Relaxed structures: FeInO3

In FeInO3 at 4 GPa, every Fe atom was replaced by Mn or Co. Each began in the structure of FeInO3, and the atoms and the lattice relaxed at 4 GPa within its symmetry.

MnInO3 (R3), at 4 GPa, spin-polarized, relaxed in PBEsol:
{"group": "R3", "cell": {"a": 5.247, "c": 13.718}, "sites": [["In", "3a", 0, 0, 0.3925], ["In", "3a", 0, 0, 0.6085], ["Mn", "3a", 0, 0, 0.1142], ["Mn", "3a", 0, 0, 0.901], ["O", "9b", 0.0082, 0.2806, 0.9946], ["O", "9b", 0.0335, 0.6933, 0.5]]}

CoInO3 (R32), at 4 GPa, relaxed in PBEsol:
{"group": "R32", "cell": {"a": 5.175, "c": 13.272}, "sites": [["Co", "6c", 0, 0, 0.0988], ["In", "6c", 0, 0, 0.3924], ["O", "9d", 0, 0.2655, 0], ["O", "9e", 0, 0.6676, 0.5]]}
